Relaxed structures: WPd2Ag

One point defect at a time was put into WPd2Ag: Pd vacancy; Ag-on-Pd antisite; Ag vacancy. The perfect cell has 32 atoms. Its lattice was held, and the atoms relaxed.

A neutral Pd vacancy in WPd2Ag (P4/mmm), 32-atom cell, relaxed in r2SCAN:
{"group": "I4mm", "cell": {"a": 7.905, "c": 15.903}, "sites": [["Ag", "8d", 0, 0.2478, 0.2488], ["Ag", "8d", 0, 0.2523, 0.7495], ["Pd", "2a", 0, 0, 0.3818], ["Pd", "2a", 0, 0, 0.6208], ["Pd", "2a", 0, 0, 0.8778], ["Pd", "4b", 0, 0.5, 0.1167], ["Pd", "4b", 0, 0.5, 0.3845], ["Pd", "8c", 0.2434, 0.2434, 0.1184], ["Pd", "8c", 0.2495, 0.2495, 0.3817], ["W", "8d", 0, 0.2424, 0.0003], ["W", "8d", 0, 0.2457, 0.5009]]}

A neutral Pd vacancy in WPd2Ag (P4/mmm), 32-atom cell, relaxed in PBEsol:
{"group": "I4mm", "cell": {"a": 7.864, "c": 15.716}, "sites": [["Ag", "8d", 0, 0.2474, 0.2488], ["Ag", "8d", 0, 0.2516, 0.7495], ["Pd", "2a", 0, 0, 0.382], ["Pd", "2a", 0, 0, 0.6201], ["Pd", "2a", 0, 0, 0.8787], ["Pd", "4b", 0, 0.5, 0.1184], ["Pd", "4b", 0, 0.5, 0.3826], ["Pd", "8c", 0.2442, 0.2442, 0.119], ["Pd", "8c", 0.2495, 0.2495, 0.3811], ["W", "8d", 0, 0.2459, 0.0003], ["W", "8d", 0, 0.2489, 0.5008]]}

A neutral Ag-on-Pd antisite in WPd2Ag (P4/mmm), 32-atom cell, relaxed in r2SCAN:
{"group": "I4mm", "cell": {"a": 7.905, "c": 15.903}, "sites": [["Ag", "2a", 0, 0, 0.1266], ["Ag", "8d", 0, 0.2492, 0.7495], ["Ag", "8d", 0, 0.2526, 0.2512], ["Pd", "2a", 0, 0, 0.3813], ["Pd", "2a", 0, 0, 0.618], ["Pd", "2a", 0, 0, 0.881], ["Pd", "4b", 0, 0.5, 0.1182], ["Pd", "4b", 0, 0.5, 0.3811], ["Pd", "8c", 0.2498, 0.2498, 0.8811], ["Pd", "8c", 0.2499, 0.2499, 0.1184], ["W", "8d", 0, 0.2505, 0.4999], ["W", "8d", 0, 0.2522, 0.9984]]}

A neutral Ag-on-Pd antisite in WPd2Ag (P4/mmm), 32-atom cell, relaxed in PBEsol:
{"group": "I4mm", "cell": {"a": 7.864, "c": 15.716}, "sites": [["Ag", "2a", 0, 0, 0.1263], ["Ag", "8d", 0, 0.2492, 0.7497], ["Ag", "8d", 0, 0.2523, 0.251], ["Pd", "2a", 0, 0, 0.3808], ["Pd", "2a", 0, 0, 0.6185], ["Pd", "2a", 0, 0, 0.8806], ["Pd", "4b", 0, 0.5, 0.1187], ["Pd", "4b", 0, 0.5, 0.3806], ["Pd", "8c", 0.2498, 0.2498, 0.8806], ["Pd", "8c", 0.2499, 0.2499, 0.619], ["W", "8d", 0, 0.2503, 0.4999], ["W", "8d", 0, 0.2519, 0.9986]]}

A neutral Ag vacancy in WPd2Ag (P4/mmm), 32-atom cell, relaxed in r2SCAN:
{"group": "I4/mmm", "cell": {"a": 7.905, "c": 15.903}, "sites": [["Ag", "2b", 0, 0, 0.5], ["Ag", "4c", 0, 0.5, 0], ["Ag", "8h", 0.2408, 0.2408, 0], ["Pd", "16n", 0, 0.2493, 0.1321], ["Pd", "16n", 0, 0.2504, 0.3691], ["W", "4d", 0, 0.5, 0.25], ["W", "4e", 0, 0, 0.25], ["W", "8f", 0.25, 0.25, 0.25]]}

A neutral Ag vacancy in WPd2Ag (P4/mmm), 32-atom cell, relaxed in PBEsol:
{"group": "I4/mmm", "cell": {"a": 7.864, "c": 15.716}, "sites": [["Ag", "2b", 0, 0, 0.5], ["Ag", "4c", 0, 0.5, 0], ["Ag", "8h", 0.2416, 0.2416, 0], ["Pd", "16n", 0, 0.2493, 0.1313], ["Pd", "16n", 0, 0.2504, 0.3697], ["W", "4d", 0, 0.5, 0.25], ["W", "4e", 0, 0, 0.25], ["W", "8f", 0.25, 0.25, 0.25]]}
